Crystal record: MnVP2Br2 (Pm)

This crystal was built from MnVAs2Br2 (Pm; itself made from VO2 by substitution) by replacing As by P.

Method
VASP relaxed the cell in PBEsol, with PBE PAW potentials (P, V_sv, Mn_pv, Br), a 500 eV cutoff, Gaussian smearing of 0.1 eV. That geometry also served for MS2 (VASP). A copy was also relaxed with the machine-learned potential SevenNet-0.

Computing times, on virtual CPUs of a shared server
Method | k-points | One run
PBEsol (VASP) | 6×10×6 | 2 min on 6 CPUs
MS2 (VASP) | 6×10×6 | 9.7 min on 8 CPUs
SevenNet-0 | n/a | under 1 s on 1 CPU
One run is the wall time to compute the 6-atom cell from scratch, at fixed geometry with those k-points, plus any analysis of its bands, orbitals and charges, which differs between methods.

The density of states is a broadened average over interpolated bands, and can be 20% or more from the value at the Fermi level itself. The formation energy's elemental references include the Br2 molecule, antiferromagnetic fcc Mn and orthorhombic P. The spins were started parallel, and another order may lie lower.

Structure
data_MnVP2Br2
_symmetry_space_group_name_H-M 'Pm'
_symmetry_Int_Tables_number 6
_cell_length_a 5.538
_cell_length_b 3.229
_cell_length_c 5.918
_cell_angle_alpha 90
_cell_angle_beta 90.12
_cell_angle_gamma 90
loop_
_atom_site_label
_atom_site_fract_x
_atom_site_fract_y
_atom_site_fract_z
V1 0.5283 0.5 0.52
Mn1 0.9686 0 0.0162
P1 0.7528 0 0.3261
P2 0.7567 0.5 0.8493
Br1 0.2098 0 0.644
Br2 0.2838 0.5 0.1444

Stability
At 0 K, SevenNet-0 finds almost no stiffness against one strain.

Properties
Formation energy (eV/atom): PBEsol gives −0.363, SevenNet-0 gives −0.330
Spin moment per atom (μB): PBEsol gives 0.37, MS2 gives 0.52
Volume per atom (Å³): PBEsol gives 17.64, SevenNet-0 gives 19.38
Density of states at E_F (states/eV per atom): PBEsol gives 0.74, MS2 gives 0.39

It has no band gap in PBEsol, and the states at the Fermi level are mainly Mn d and V d. Local-orbital LDA in the program CP2K has no result, as it didn't converge within the allowed steps.